Tetragonal CaLa4Au5 from first principles

The starting structure is a calculated one from the Alexandria database (agm003646225).

We optimised the atoms and lattice with plane-wave r2SCAN in our DFT code, keeping the symmetry. We then ran the hybrid HSE06 (our DFT code) on the result. For comparison we relaxed it with PBEsol (our DFT code).

Computing times, on virtual CPUs of a shared AMD EPYC server
Method | k-points | One run
r2SCAN (our DFT code) | 9×9×2 | 74 s on 1 CPU
r2SCAN (VASP) | 9×9×2 | not given
PBEsol (our DFT code) | 9×9×2 | 50 s on 1 CPU
mTASK (VASP) | 9×9×2 | not given
r2SCAN+SOC (our DFT code) | 9×9×2 | 70 s on 2 CPUs
HSE06 (our DFT code) | 9×9×2 | 40 s on 8 CPUs
One run is the wall time to compute the 10-atom cell from scratch, at fixed geometry with those k-points, plus any analysis of its bands, orbitals and charges, which differs between methods.

HSE06 tends to make a metal's bands too wide and its moments too large, so a GGA is often nearer to measurement. The density of states is a broadened average over interpolated bands, and can be 20% or more from the value at the Fermi level itself.

The crystal is tetragonal (P4/mmm). Its primitive cell in JSON:
{"lattice_angstrom": [[3.7441, 0.0, 0.0], [0.0, 3.7441, 0.0], [0.0, 0.0, 18.7653]], "species": ["Ca", "La", "La", "La", "La", "Au", "Au", "Au", "Au", "Au"], "fractional": [[0.0, 0.0, 0.0], [0.0, 0.0, 0.1951], [0.0, 0.0, 0.8049], [0.0, 0.0, 0.3984], [0.0, 0.0, 0.6016], [0.5, 0.5, 0.5], [0.5, 0.5, 0.0981], [0.5, 0.5, 0.9019], [0.5, 0.5, 0.2979], [0.5, 0.5, 0.7021]]}

Property | r2SCAN | HSE06 | PBEsol
Formation energy (eV/atom) | −0.838 | n/a | −0.739
Volume per atom (Å³) | 26.31 | n/a | 25.24
Bulk modulus (GPa) | n/a | n/a | 66
Density of states at E_F (states/eV per atom) | 0.75 | 0.59 | 0.85
Highest phonon at Γ (cm⁻¹) | n/a | n/a | 179

It has no band gap in r2SCAN. It has none in HSE06 either.

At 0 K, PBEsol finds no imaginary vibration at the zone centre, though the machine-learned potential PET-OMAD-S finds a vibration that is very soft or unstable.